Relaxed structures: PtMn

In PtMn, one Mn atom in 16 was replaced by Nb, Ru or Ta. All runs used one cell of 32 atoms, in which the atoms and the lattice relaxed.

Nb substituting for Mn in PtMn (P4/mmm), 1 in 16, spin-polarized, relaxed in PBEsol (doubtful: the run may have ended in a false, metastable or unconverged electronic or spin state):
{"group": "I4/mmm", "cell": {"a": 7.755, "c": 14.904}, "sites": [["Mn", "2b", 0, 0, 0.5], ["Mn", "4c", 0, 0.5, 0], ["Mn", "4d", 0, 0.5, 0.25], ["Mn", "4e", 0, 0, 0.2504], ["Mn", "8f", 0.25, 0.25, 0.25], ["Mn", "8h", 0.2464, 0.2464, 0.5], ["Nb", "2a", 0, 0, 0], ["Pt", "16n", 0, 0.2501, 0.3747], ["Pt", "16n", 0, 0.2511, 0.1257]]}

Nb substituting for Mn in PtMn (P4/mmm), 1 in 16, spin-polarized, relaxed in r2SCAN (doubtful):
{"group": "I4/mmm", "cell": {"a": 8.033, "c": 14.76}, "sites": [["Mn", "2b", 0, 0, 0.5], ["Mn", "4c", 0, 0.5, 0], ["Mn", "4d", 0, 0.5, 0.25], ["Mn", "4e", 0, 0, 0.2492], ["Mn", "8f", 0.25, 0.25, 0.25], ["Mn", "8h", 0.2424, 0.2424, 0.5], ["Nb", "2a", 0, 0, 0], ["Pt", "16n", 0, 0.2504, 0.1225], ["Pt", "16n", 0, 0.2505, 0.3736]]}

Ru substituting for Mn in PtMn (P4/mmm), 1 in 16, spin-polarized, relaxed in PBEsol (doubtful: the run may have ended in a false, metastable or unconverged electronic or spin state):
{"group": "I4/mmm", "cell": {"a": 7.722, "c": 14.911}, "sites": [["Mn", "2b", 0, 0, 0.5], ["Mn", "4c", 0, 0.5, 0], ["Mn", "4d", 0, 0.5, 0.25], ["Mn", "4e", 0, 0, 0.2515], ["Mn", "8f", 0.25, 0.25, 0.25], ["Mn", "8h", 0.2463, 0.2463, 0], ["Pt", "16n", 0, 0.2502, 0.1262], ["Pt", "16n", 0, 0.2504, 0.3755], ["Ru", "2a", 0, 0, 0]]}

Ta substituting for Mn in PtMn (P4/mmm), 1 in 16, spin-polarized, relaxed in PBEsol (doubtful: the run may have ended in a false, metastable or unconverged electronic or spin state):
{"group": "I4/mmm", "cell": {"a": 7.767, "c": 14.881}, "sites": [["Mn", "2b", 0, 0, 0.5], ["Mn", "4c", 0, 0.5, 0], ["Mn", "4d", 0, 0.5, 0.25], ["Mn", "4e", 0, 0, 0.2499], ["Mn", "8f", 0.25, 0.25, 0.25], ["Mn", "8h", 0.2435, 0.2435, 0.5], ["Pt", "16n", 0, 0.2501, 0.3741], ["Pt", "16n", 0, 0.251, 0.1246], ["Ta", "2a", 0, 0, 0]]}

Ta substituting for Mn in PtMn (P4/mmm), 1 in 16, spin-polarized, relaxed in r2SCAN (doubtful: the run may have ended in a false, metastable or unconverged electronic or spin state):
{"group": "I4/mmm", "cell": {"a": 8.035, "c": 14.745}, "sites": [["Mn", "2b", 0, 0, 0.5], ["Mn", "4c", 0, 0.5, 0], ["Mn", "4d", 0, 0.5, 0.25], ["Mn", "4e", 0, 0, 0.2493], ["Mn", "8f", 0.25, 0.25, 0.25], ["Mn", "8h", 0.242, 0.242, 0.5], ["Pt", "16n", 0, 0.2499, 0.122], ["Pt", "16n", 0, 0.2506, 0.3736], ["Ta", "2a", 0, 0, 0]]}
